Relaxed structures: ZrMoSeTe3

In ZrMoSeTe3, one Te atom in 12 (site 3 of 3) was replaced by P, Sb or I. All runs used one cell of 24 atoms, in which the atoms and the lattice relaxed.

ZrMoSeTe3 (P3m1), relaxed in optB88-vdW (CP2K):
{"group": "P3m1", "cell": {"a": 3.73, "c": 14.001}, "sites": [["Mo", "1c", "2/3", "1/3", 0.7552], ["Se", "1c", "2/3", "1/3", 0.1201], ["Te", "1b", "1/3", "2/3", 0.628], ["Te", "1b", "1/3", "2/3", 0.8824], ["Te", "1c", "2/3", "1/3", 0.3786], ["Zr", "1b", "1/3", "2/3", 0.2358]]}

P substituting for Te (site 3 of 3) in ZrMoSeTe3 (P3m1), 1 in 12, relaxed in r2SCAN+rVV10 (our DFT code):
{"group": "P3m1", "cell": {"a": 7.342, "c": 13.535}, "sites": [["Mo", "1a", 0, 0, 0.7547], ["Mo", "3d", 0.5003, 0.0006, 0.7543], ["P", "1a", 0, 0, 0.3508], ["Se", "1a", 0, 0, 0.1136], ["Se", "3d", 0.0005, 0.5002, 0.1209], ["Te", "1b", "1/3", "2/3", 0.626], ["Te", "1b", "1/3", "2/3", 0.883], ["Te", "3d", 0.0019, 0.501, 0.3854], ["Te", "3d", 0.3321, 0.1661, 0.6254], ["Te", "3d", 0.333, 0.1665, 0.8835], ["Zr", "1b", "1/3", "2/3", 0.2386], ["Zr", "3d", 0.3283, 0.1641, 0.2416]]}

P substituting for Te (site 3 of 3) in ZrMoSeTe3 (P3m1), 1 in 12, relaxed in rVV10 (our DFT code):
{"group": "P3m1", "cell": {"a": 7.433, "c": 13.611}, "sites": [["Mo", "1a", 0, 0, 0.755], ["Mo", "3d", 0.5004, 0.0007, 0.7547], ["P", "1a", 0, 0, 0.3508], ["Se", "1a", 0, 0, 0.1119], ["Se", "3d", 0.5003, 0.0007, 0.1195], ["Te", "1b", "1/3", "2/3", 0.6249], ["Te", "1b", "1/3", "2/3", 0.885], ["Te", "3d", 0.0027, 0.5014, 0.3863], ["Te", "3d", 0.3322, 0.1661, 0.6239], ["Te", "3d", 0.3328, 0.1664, 0.8856], ["Zr", "1b", "1/3", "2/3", 0.236], ["Zr", "3d", 0.3277, 0.1639, 0.2421]]}

P substituting for Te (site 3 of 3) in ZrMoSeTe3 (P3m1), 1 in 12, relaxed in optB88-vdW (CP2K):
{"group": "P3m1", "cell": {"a": 7.439, "c": 13.802}, "sites": [["Mo", "1a", 0, 0, 0.7553], ["Mo", "3d", 0.5004, 0.0007, 0.7551], ["P", "1a", 0, 0, 0.3473], ["Se", "1a", 0, 0, 0.1145], ["Se", "3d", 0.5, 0, 0.1213], ["Te", "1b", "1/3", "2/3", 0.6266], ["Te", "1b", "1/3", "2/3", 0.8839], ["Te", "3d", 0.0026, 0.5013, 0.3839], ["Te", "3d", 0.3324, 0.1662, 0.6258], ["Te", "3d", 0.3328, 0.1664, 0.8844], ["Zr", "1b", "1/3", "2/3", 0.2362], ["Zr", "3d", 0.329, 0.1645, 0.2415]]}

Sb substituting for Te (site 3 of 3) in ZrMoSeTe3 (P3m1), 1 in 12, relaxed in r2SCAN+rVV10 (our DFT code):
{"group": "P3m1", "cell": {"a": 7.259, "c": 14.047}, "sites": [["Mo", "1a", 0, 0, 0.7554], ["Mo", "3d", 0.0001, 0.5001, 0.7558], ["Sb", "1a", 0, 0, 0.3905], ["Se", "1a", 0, 0, 0.116], ["Se", "3d", 0.0022, 0.5011, 0.1183], ["Te", "1b", "1/3", "2/3", 0.63], ["Te", "1b", "1/3", "2/3", 0.8812], ["Te", "3d", 0.333, 0.1665, 0.8811], ["Te", "3d", 0.3338, 0.1669, 0.6302], ["Te", "3d", 0.5003, 0.0006, 0.3793], ["Zr", "1b", "1/3", "2/3", 0.2407], ["Zr", "3d", 0.3335, 0.1667, 0.2306]]}

Sb substituting for Te (site 3 of 3) in ZrMoSeTe3 (P3m1), 1 in 12, relaxed in rVV10 (our DFT code):
{"group": "P3m1", "cell": {"a": 7.343, "c": 14.084}, "sites": [["Mo", "1a", 0, 0, 0.7557], ["Mo", "3d", 0.0005, 0.5003, 0.7561], ["Sb", "1a", 0, 0, 0.393], ["Se", "1a", 0, 0, 0.1141], ["Se", "3d", 0.0022, 0.5011, 0.116], ["Te", "1b", "1/3", "2/3", 0.6281], ["Te", "1b", "1/3", "2/3", 0.8838], ["Te", "3d", 0.3331, 0.1666, 0.8835], ["Te", "3d", 0.3335, 0.1668, 0.6285], ["Te", "3d", 0.5004, 0.0007, 0.381], ["Zr", "1b", "1/3", "2/3", 0.24], ["Zr", "3d", 0.3337, 0.1669, 0.23]]}

Sb substituting for Te (site 3 of 3) in ZrMoSeTe3 (P3m1), 1 in 12, relaxed in optB88-vdW (CP2K):
{"group": "P3m1", "cell": {"a": 7.37, "c": 14.238}, "sites": [["Mo", "1a", 0, 0, 0.7558], ["Mo", "3d", 0.0003, 0.5001, 0.7561], ["Sb", "1a", 0, 0, 0.3902], ["Se", "1a", 0, 0, 0.1167], ["Se", "3d", 0.0019, 0.501, 0.1185], ["Te", "1b", "1/3", "2/3", 0.6296], ["Te", "1b", "1/3", "2/3", 0.8823], ["Te", "3d", 0.3331, 0.1666, 0.8821], ["Te", "3d", 0.3336, 0.1668, 0.6299], ["Te", "3d", 0.5002, 0.0004, 0.3784], ["Zr", "1b", "1/3", "2/3", 0.2398], ["Zr", "3d", 0.3337, 0.1669, 0.2301]]}

I substituting for Te (site 3 of 3) in ZrMoSeTe3 (P3m1), 1 in 12, relaxed in r2SCAN+rVV10 (our DFT code):
{"group": "P3m1", "cell": {"a": 7.339, "c": 13.922}, "sites": [["I", "1a", 0, 0, 0.3813], ["Mo", "1a", 0, 0, 0.7556], ["Mo", "3d", 0.0001, 0.5001, 0.7557], ["Se", "1a", 0, 0, 0.1233], ["Se", "3d", 0.5011, 0.0021, 0.1181], ["Te", "1b", "1/3", "2/3", 0.6299], ["Te", "1b", "1/3", "2/3", 0.8814], ["Te", "3d", 0.0001, 0.5001, 0.3776], ["Te", "3d", 0.333, 0.1665, 0.8814], ["Te", "3d", 0.3337, 0.1668, 0.63], ["Zr", "1b", "1/3", "2/3", 0.2338], ["Zr", "3d", 0.3391, 0.1696, 0.2353]]}

I substituting for Te (site 3 of 3) in ZrMoSeTe3 (P3m1), 1 in 12, relaxed in rVV10 (our DFT code):
{"group": "P3m1", "cell": {"a": 7.434, "c": 13.918}, "sites": [["I", "1a", 0, 0, 0.3828], ["Mo", "1a", 0, 0, 0.7557], ["Mo", "3d", 0.0002, 0.5001, 0.7559], ["Se", "1a", 0, 0, 0.1218], ["Se", "3d", 0.5009, 0.0017, 0.1161], ["Te", "1b", "1/3", "2/3", 0.6276], ["Te", "1b", "1/3", "2/3", 0.8839], ["Te", "3d", 0.0002, 0.5001, 0.3796], ["Te", "3d", 0.3329, 0.1665, 0.8839], ["Te", "3d", 0.3338, 0.1669, 0.6278], ["Zr", "1b", "1/3", "2/3", 0.2334], ["Zr", "3d", 0.34, 0.17, 0.235]]}

I substituting for Te (site 3 of 3) in ZrMoSeTe3 (P3m1), 1 in 12, relaxed in optB88-vdW (CP2K):
{"group": "P3m1", "cell": {"a": 7.447, "c": 14.095}, "sites": [["I", "1a", 0, 0, 0.3804], ["Mo", "1a", 0, 0, 0.7559], ["Mo", "3d", 0.0002, 0.5001, 0.756], ["Se", "1a", 0, 0, 0.1243], ["Se", "3d", 0.5008, 0.0016, 0.1181], ["Te", "1b", "1/3", "2/3", 0.6292], ["Te", "1b", "1/3", "2/3", 0.8826], ["Te", "3d", 0.0001, 0.5, 0.3771], ["Te", "3d", 0.333, 0.1665, 0.8826], ["Te", "3d", 0.3336, 0.1668, 0.6295], ["Zr", "1b", "1/3", "2/3", 0.2335], ["Zr", "3d", 0.3406, 0.1703, 0.2347]]}
